Relaxed structures: WVS2Te2

The amount of Br in WVS2Te2 was varied, by putting it in place of one Te atom (next to 3 W) in cells of 24 and 12 atoms. In each cell the atoms and the lattice relaxed.

Br substituting for Te (next to 3 W) in WVS2Te2 (P3m1), 12.5% Br, spin-polarized, relaxed in PBE+D3(BJ) (GPAW):
{"group": "P3m1", "cell": {"a": 6.628, "c": 12.608}, "sites": [["Br", "1a", 0, 0, 0.6328], ["S", "1a", 0, 0, 0.8914], ["S", "1b", "1/3", "2/3", 0.1182], ["S", "3d", 0.3335, 0.1667, 0.1174], ["S", "3d", 0.5023, 0.0046, 0.8917], ["Te", "1b", "1/3", "2/3", 0.3705], ["Te", "3d", 0.0012, 0.5006, 0.6196], ["Te", "3d", 0.3321, 0.1661, 0.3717], ["V", "1a", 0, 0, 0.2223], ["V", "3d", 0.5009, 0.0017, 0.2234], ["W", "1b", "1/3", "2/3", 0.7742], ["W", "3d", 0.3323, 0.1662, 0.773]]}

Br substituting for Te (next to 3 W) in WVS2Te2 (P3m1), 25% Br, spin-polarized, relaxed in PBE+D3(BJ) (GPAW):
12
Lattice="1.6466 -2.8519 0 -3.2931 0 0 0 0 -25.6367" pbc="T T T"
S 0 -1.901 -24.254
W -1.647 -0.951 -22.761
Te 0 -1.901 -20.828
Te -1.647 -0.951 -17.547
V 0 -1.901 -15.657
S -1.647 -0.951 -14.312
S 0 -1.901 -11.445
W -1.647 -0.951 -9.966
Br 0 -1.901 -8.043
Te -1.647 -0.951 -4.712
V 0 -1.901 -2.818
S -1.647 -0.951 -1.477
